Hf3Pt2NiSi3 (P3m1)

This crystal was derived from Ti3Pt2NiSi3 (P3m1; itself made from TiPtSi by substitution) by replacing Ti by Hf.

VASP relaxed the cell in r2SCAN, with PBE PAW potentials (Si, Ni, Hf_pv, Pt), a 450 eV cutoff, Gaussian smearing of 0.02 eV. That geometry also served for the hybrid HSE06 (VASP). A copy was also relaxed with PBEsol (VASP).

Computing times, on virtual CPUs of a shared AMD EPYC server
Method | k-points | One run
r2SCAN (VASP) | 7×7×3 | not given
r2SCAN (GPAW) | 7×7×3 | 14 min on 8 CPUs
PBEsol (VASP) | 7×7×3 | not given
SCAN (VASP) | 7×7×3 | not given
TASK (GPAW) | 7×7×3 | 7.2 min on 2 CPUs
DD-RSH-CAM (VASP) | 4×4×1 | not given
HSE06 (VASP) | 4×4×2 | not given
PBEsol+DMFT (w2dynamics) | 10×10×4 | not given
One run is the wall time to compute the 9-atom cell from scratch, at fixed geometry with those k-points, plus any analysis of its bands, orbitals and charges, which differs between methods. One run of DD-RSH-CAM (VASP) leaves out the run for its permittivity. Semilocal runs correct the energies, forces and stresses of HSE06 (VASP) for a coarse k-mesh, and a single run's time leaves them out. DMFT's k-points and times are for primitive cells, which can have fewer atoms, and one run covers its bands and all the iterations of its loop.

The properties listed below are for a state with no moment on Ni. Spin-orbit coupling is left out of the properties listed below, though the crystal holds Pt. The HSE06 k-mesh is coarse, which can put its gap about 0.05 eV off.

data_Hf3Pt2NiSi3
_symmetry_space_group_name_H-M 'P3m1'
_symmetry_Int_Tables_number 156
_cell_length_a 4.218
_cell_length_b 4.218
_cell_length_c 10.331
_cell_angle_alpha 90
_cell_angle_beta 90
_cell_angle_gamma 120
loop_
_atom_site_label
_atom_site_fract_x
_atom_site_fract_y
_atom_site_fract_z
Si1 0 0 0.9929
Si2 0.6667 0.3333 0.3319
Si3 0.3333 0.6667 0.6773
Hf1 0.3333 0.6667 0.1548
Hf2 0 0 0.5007
Hf3 0.6667 0.3333 0.8428
Ni1 0.3333 0.6667 0.9144
Pt1 0 0 0.2465
Pt2 0.6667 0.3333 0.5888

Property | r2SCAN | HSE06 | PBEsol
Band gap (eV) | 0.98 | 1.22 | 0.87
Formation energy (eV/atom) | −1.020 | n/a | −0.968
Volume per atom (Å³) | 17.69 | n/a | 17.46
Mean static permittivity | n/a | n/a | 21.0
Bulk modulus (GPa) | 172 | n/a | 172
Harmonic-mean electron mass (m_e) | 1.045 | 0.870 | 1.018

In r2SCAN the gap is indirect; the valence edge is mainly Hf d and Pt p; the conduction edge is mainly Hf d, Ni d and Pt d. Dynamical mean-field theory (PBEsol+DMFT in w2dynamics; U = 8.5 eV and J = 0.93 eV on Ni d) describes the paramagnet at 600 K. Such results depend on U and J, and a gap is typically 0.6 eV off. The paramagnet is an insulator, whose states are 5% Ni d just below the gap and 14% just above. It has a gap of about 0.8 eV and no large unscreened d moment.

At 0 K, PBEsol finds no imaginary vibration at the zone centre.